Computed properties of Re4S4TeSe3 (R3m)

This crystal was derived from ReSTe (F-43m) by replacing 75% of the Te by Se in an ordered pattern.

The DFT code relaxed the cell in r2SCAN, with the DFT code's soft PAW datasets, plane waves to 500 eV, Gaussian smearing of 0.1 eV. A copy was also relaxed with the hybrid HSE06, PBEsol and the machine-learned potential MACE-MPA-0.

Computing times, on virtual CPUs of a shared AMD EPYC server
Method | k-points | One run
r2SCAN | 5×5×5 | 91 s on 1 CPU
PBEsol | 5×5×5 | 41 s on 1 CPU
HSE06 | 5×5×5 | 2.3 min on 6 CPUs
HISS | 5×5×5 | 1.7 min on 6 CPUs
MACE-MPA-0 | n/a | under 1 s on 1 CPU
One run is the wall time to compute the 12-atom cell from scratch, at fixed geometry with those k-points, plus any analysis of its bands, orbitals and charges, which differs between methods.

Spin-orbit coupling is left out of the properties listed below, though the crystal holds Re and Te. The formation energy's elemental references include the S8 molecule. The density of states is a broadened average over interpolated bands, and can be 20% or more from the value at the Fermi level itself.

Property | r2SCAN | HSE06 | PBEsol | MACE-MPA-0
Band gap (eV) | 0.13 | 0.48 | 0.00 | n/a
Formation energy (eV/atom) | −0.542 | −0.539 | −0.509 | −0.478
Volume per atom (Å³) | 19.66 | 19.34 | 19.08 | 19.99
Bulk modulus (GPa) | n/a | n/a | 92 | 98
Density of states within 0.4 eV of E_F (states/eV per atom) | n/a | n/a | 0.15 | n/a
Shear modulus (GPa) | n/a | n/a | 52 | 48

The hybrid HISS in a DFT program disagrees on the band gap, giving 0.73 eV.

At 0 K, r2SCAN finds no imaginary vibration at the zone centre. Its r2SCAN energy of mixing from ReSTe and ReSSe in the F-43m structure is +9 meV/atom.

The crystal is trigonal (R3m). Its primitive cell in extended XYZ format, in Å:
12
Lattice="0.0735 4.868 4.868 4.9415 0 4.9415 4.9415 4.9415 0" pbc="T T T"
S 3.664 1.277 3.631
S 3.664 3.631 1.277
S 1.311 1.277 1.277
S 1.39 3.552 3.552
Se 3.685 6.198 3.596
Se 3.685 3.596 6.198
Se 6.287 6.198 6.198
Te 6.147 3.736 3.736
Re 6.012 8.813 5.842
Re 6.012 5.842 8.813
Re 8.983 8.813 8.813
Re 8.9 5.924 5.924